Relaxed structures: RbClF2

In RbClF2, a fraction x of the Cl atoms was replaced by I. Every composition used one cell of 12 atoms with 3 of these sites, and the atoms and the lattice relaxed.

RbClF2 (R-3m), relaxed in PBEsol (our DFT code):
{"group": "R-3m", "cell": {"a": 4.598, "c": 16.988}, "sites": [["Cl", "3b", 0, 0, 0.5], ["F", "6c", 0, 0, 0.3901], ["Rb", "3a", 0, 0, 0]]}

RbClF2 (started in R-3m), relaxed in r2SCAN (our DFT code):
{"group": "C2/m", "cell": {"a": 8.052, "b": 4.649, "c": 6.141, "beta": 115.86}, "sites": [["Cl", "2d", 0, 0.5, 0.5], ["F", "4i", 0.113, 0.5, 0.8384], ["Rb", "2a", 0, 0, 0]]}

Rb3ICl2F6 (C2/m), relaxed in vdW-DF2 (VASP) (doubtful: it relaxed to a cell whose proportions differ from the given one's by over 8%):
{"group": "C2/m", "cell": {"a": 7.872, "b": 13.558, "c": 6.908, "beta": 114.89}, "sites": [["Cl", "4h", 0, 0.3341, 0.5], ["F", "4i", 0.108, 0, 0.8457], ["F", "8j", 0.0978, 0.334, 0.8111], ["I", "2c", 0, 0, 0.5], ["Rb", "2b", 0, 0.5, 0], ["Rb", "4g", 0, 0.1705, 0]]}

Rb3ICl2F6 (C2/m), relaxed in r2SCAN (our DFT code):
{"group": "C2/m", "cell": {"a": 8.041, "b": 13.927, "c": 6.288, "beta": 113.87}, "sites": [["Cl", "4h", 0, 0.3336, 0.5], ["F", "4i", 0.1232, 0, 0.8643], ["F", "8j", 0.112, 0.3335, 0.8257], ["I", "2c", 0, 0, 0.5], ["Rb", "2b", 0, 0.5, 0], ["Rb", "4g", 0, 0.1705, 0]]}

RbIF2 (C2/m), relaxed in PBEsol (our DFT code):
{"group": "C2/m", "cell": {"a": 7.955, "b": 4.593, "c": 6.802, "beta": 112.97}, "sites": [["F", "4i", 0.1123, 0.5, 0.8371], ["I", "2d", 0, 0.5, 0.5], ["Rb", "2a", 0, 0, 0]]}
